Monoclinic Hg5ZnS4TeSe from first principles

This crystal was modelled from Cd5ZnS4Se2 (Pmm2; itself made from CdS by substitution) by replacing 50% of the Se by Te in an ordered pattern, then replacing Cd by Hg.

The geometry is from r2SCAN (VASP, 450 eV cutoff) under symmetry constraints. Single-point runs followed with the hybrid MN12-SX (VASP). Values from PBEsol (VASP) follow a separate relaxation.

Computing times, on virtual CPUs of a shared Intel Xeon server
Method | k-points | One run
r2SCAN (VASP) | 6×2×5 | not given
r2SCAN (GPAW) | 6×2×5 | 6.8 min on 8 CPUs
PBEsol (VASP) | 6×2×5 | not given
mBJ (VASP) | 6×2×5 | not given
TASK (GPAW) | 6×2×5 | 12 min on 8 CPUs
MN12-SX (VASP) | 4×1×3 | not given
One run is the wall time to compute the 12-atom cell from scratch, at fixed geometry with those k-points, plus any analysis of its bands, orbitals and charges, which differs between methods.

Spin-orbit coupling is left out of the properties listed below, though the crystal holds Hg and Te. The formation energy's elemental references include the S8 molecule. MN12-SX is a screened hybrid meta-GGA of the Minnesota family, fitted to molecules and solids. A review of the runs doubts the band gap from MN12-SX (VASP), as the k-points may have missed a band edge, or a crossing of bands. A review of the runs doubts the band gap from MN12-SX (VASP), as the run may have ended in a false, metastable or unconverged electronic or spin state.

data_Hg5ZnS4TeSe
_symmetry_space_group_name_H-M 'Pm'
_symmetry_Int_Tables_number 6
_cell_length_a 6.012
_cell_length_b 4.213
_cell_length_c 12.765
_cell_angle_alpha 90
_cell_angle_beta 90.28
_cell_angle_gamma 90
loop_
_atom_site_label
_atom_site_fract_x
_atom_site_fract_y
_atom_site_fract_z
S1 0.7463 0.5 0.1591
S2 0.2415 0 0.9949
S3 0.7354 0.5 0.833
S4 0.7899 0.5 0.5067
Zn1 0.9863 0 0.5112
Te1 0.2431 0 0.344
Se1 0.235 0 0.6629
Hg1 0.9797 0 0.8354
Hg2 0.5081 0.5 0.6592
Hg3 0.5512 0.5 0.3369
Hg4 0.9975 0 0.1587
Hg5 0.4861 0.5 0.998

Zn has 2 S at 2.42, 1 Se at 2.44 and 1 Te at 2.64 Å.

Property | r2SCAN | MN12-SX | PBEsol
Band gap (eV) | 0.00 | 0.21 | 0.00
Formation energy (eV/atom) | −0.284 | n/a | −0.234
Volume per atom (Å³) | 26.94 | n/a | 26.31

It has no band gap in r2SCAN. In GPAW, r2SCAN gives a formation energy of −0.332 eV/atom.

At 0 K, the machine-learned potential PET-MAD-S 1.6 finds no imaginary vibration in a supercell of 48 atoms.